Relaxed structures: BaPtAl2

In BaPtAl2, every Ba atom was replaced by Ca or Sr. Each began in the structure of BaPtAl2, and the atoms and the lattice relaxed within its symmetry.

BaPtAl2 (R3m), relaxed in PBEsol (our DFT code):
{"group": "R3m", "cell": {"a": 4.376, "c": 17.937}, "sites": [["Al", "3a", 0, 0, 0.526], ["Al", "3a", 0, 0, 0.8086], ["Ba", "3a", 0, 0, 0.9999], ["Pt", "3a", 0, 0, 0.1807]]}

BaPtAl2 (R3m), relaxed in BEEF-vdW (VASP):
{"group": "R3m", "cell": {"a": 4.436, "c": 18.152}, "sites": [["Al", "3a", 0, 0, 0.5251], ["Al", "3a", 0, 0, 0.8076], ["Ba", "3a", 0, 0, 0.9998], ["Pt", "3a", 0, 0, 0.1827]]}

BaPtAl2 (R3m), relaxed in MS2 (GPAW):
{"group": "R3m", "cell": {"a": 4.391, "c": 18.136}, "sites": [["Al", "3a", 0, 0, 0.1922], ["Al", "3a", 0, 0, 0.4745], ["Ba", "3a", 0, 0, 0.0004], ["Pt", "3a", 0, 0, 0.8178]]}

CaPtAl2 (R3m), relaxed in BEEF-vdW (VASP):
{"group": "R3m", "cell": {"a": 4.372, "c": 15.798}, "sites": [["Al", "3a", 0, 0, 0.5357], ["Al", "3a", 0, 0, 0.7981], ["Ca", "3a", 0, 0, 0.9971], ["Pt", "3a", 0, 0, 0.1842]]}

CaPtAl2 (R3m), relaxed in MS2 (GPAW):
{"group": "R3m", "cell": {"a": 4.321, "c": 15.842}, "sites": [["Al", "3a", 0, 0, 0.2023], ["Al", "3a", 0, 0, 0.4639], ["Ca", "3a", 0, 0, 0.0029], ["Pt", "3a", 0, 0, 0.8156]]}

SrPtAl2 (R3m), relaxed in PBEsol (our DFT code):
{"group": "R3m", "cell": {"a": 4.352, "c": 16.83}, "sites": [["Al", "3a", 0, 0, 0.1956], ["Al", "3a", 0, 0, 0.4692], ["Pt", "3a", 0, 0, 0.8185], ["Sr", "3a", 0, 0, 0.0014]]}

SrPtAl2 (R3m), relaxed in BEEF-vdW (VASP):
{"group": "R3m", "cell": {"a": 4.408, "c": 17.026}, "sites": [["Al", "3a", 0, 0, 0.1961], ["Al", "3a", 0, 0, 0.47], ["Pt", "3a", 0, 0, 0.817], ["Sr", "3a", 0, 0, 0.0016]]}

SrPtAl2 (R3m), relaxed in MS2 (GPAW):
{"group": "R3m", "cell": {"a": 4.362, "c": 17.016}, "sites": [["Al", "3a", 0, 0, 0.1964], ["Al", "3a", 0, 0, 0.47], ["Pt", "3a", 0, 0, 0.8169], ["Sr", "3a", 0, 0, 0.0015]]}

CaPtAl2 (R3m), held on the lattice of BaPtAl2, relaxed in r2SCAN (our DFT code):
{"group": "R3m", "cell": {"a": 4.395, "c": 18.292}, "sites": [["Al", "3a", 0, 0, 0.1921], ["Al", "3a", 0, 0, 0.4683], ["Ca", "3a", 0, 0, 0.9992], ["Pt", "3a", 0, 0, 0.8253]]}

CaPtAl2 (R3m), held on the lattice of BaPtAl2, relaxed in PBEsol (our DFT code):
{"group": "R3m", "cell": {"a": 4.376, "c": 17.937}, "sites": [["Al", "3a", 0, 0, 0.5339], ["Al", "3a", 0, 0, 0.8057], ["Ca", "3a", 0, 0, 0], ["Pt", "3a", 0, 0, 0.1755]]}

CaPtAl2 (R3m), held on the lattice of BaPtAl2, relaxed in BEEF-vdW (VASP):
{"group": "R3m", "cell": {"a": 4.436, "c": 18.154}, "sites": [["Al", "3a", 0, 0, 0.534], ["Al", "3a", 0, 0, 0.8052], ["Ca", "3a", 0, 0, 0.9992], ["Pt", "3a", 0, 0, 0.1769]]}

CaPtAl2 (R3m), held on the lattice of BaPtAl2, relaxed in MS2 (GPAW):
{"group": "R3m", "cell": {"a": 4.391, "c": 18.136}, "sites": [["Al", "3a", 0, 0, 0.1957], ["Al", "3a", 0, 0, 0.4663], ["Ca", "3a", 0, 0, 0.0011], ["Pt", "3a", 0, 0, 0.8217]]}
